Relaxed structures: HfSn2GeO8

A uniaxial stress strained HfSn2GeO8 along [100]. Positive strain is tensile. Indices refer to the conventional cell of the ordered crystal (Cmm2). The atoms and the rest of the lattice relaxed, so that the only stress is the imposed one.

HfSn2GeO8 (Cmm2), -3% uniaxial strain along [100], relaxed in LDA (VASP):
{"group": "Cmm2", "cell": {"a": 6.381, "b": 6.592, "c": 6.325}, "sites": [["Ge", "2a", 0, 0, 0.9992], ["Hf", "2b", 0, 0.5, 0.2422], ["O", "4d", 0.1913, 0.5, 0.5015], ["O", "4d", 0.2104, 0.5, 0.0019], ["O", "4e", 0, 0.1886, 0.2317], ["O", "4e", 0, 0.1891, 0.7654], ["Sn", "2a", 0, 0, 0.4994], ["Sn", "2b", 0, 0.5, 0.7581]]}

HfSn2GeO8 (Cmm2), -1.5% uniaxial strain along [100], relaxed in LDA (VASP):
{"group": "Cmm2", "cell": {"a": 6.479, "b": 6.601, "c": 6.275}, "sites": [["Ge", "2a", 0, 0, 0.9993], ["Hf", "2b", 0, 0.5, 0.242], ["O", "4d", 0.1923, 0.5, 0.5012], ["O", "4d", 0.211, 0.5, 0.0024], ["O", "4e", 0, 0.1886, 0.2315], ["O", "4e", 0, 0.1891, 0.7656], ["Sn", "2a", 0, 0, 0.4992], ["Sn", "2b", 0, 0.5, 0.7579]]}

HfSn2GeO8 (Cmm2), +1.5% uniaxial strain along [100], relaxed in LDA (VASP):
{"group": "Cmm2", "cell": {"a": 6.618, "b": 6.677, "c": 6.188}, "sites": [["Ge", "2a", 0, 0, 0.0006], ["Hf", "2b", 0, 0.5, 0.7582], ["O", "4d", 0.1885, 0, 0.7689], ["O", "4d", 0.1888, 0, 0.234], ["O", "4e", 0, 0.2889, 0.9965], ["O", "4e", 0, 0.3063, 0.4995], ["Sn", "2a", 0, 0, 0.5009], ["Sn", "2b", 0, 0.5, 0.2426]]}

HfSn2GeO8 (Cmm2), +3% uniaxial strain along [100], relaxed in LDA (VASP):
{"group": "Cmm2", "cell": {"a": 6.627, "b": 6.775, "c": 6.151}, "sites": [["Ge", "2a", 0, 0, 0.0005], ["Hf", "2b", 0, 0.5, 0.7583], ["O", "4d", 0.1883, 0, 0.7691], ["O", "4d", 0.1886, 0, 0.2338], ["O", "4e", 0, 0.2893, 0.996], ["O", "4e", 0, 0.306, 0.4998], ["Sn", "2a", 0, 0, 0.501], ["Sn", "2b", 0, 0.5, 0.2429]]}

HfSn2GeO8 (Cmm2), +3% uniaxial strain along [100], other dimensions held, relaxed in LDA (VASP):
{"group": "Cmm2", "cell": {"a": 6.61, "b": 6.775, "c": 6.229}, "sites": [["Ge", "2a", 0, 0, 0.0002], ["Hf", "2b", 0, 0.5, 0.7585], ["O", "4d", 0.1878, 0, 0.769], ["O", "4d", 0.1881, 0, 0.2338], ["O", "4e", 0, 0.2901, 0.996], ["O", "4e", 0, 0.3067, 0.5], ["Sn", "2a", 0, 0, 0.501], ["Sn", "2b", 0, 0.5, 0.2429]]}
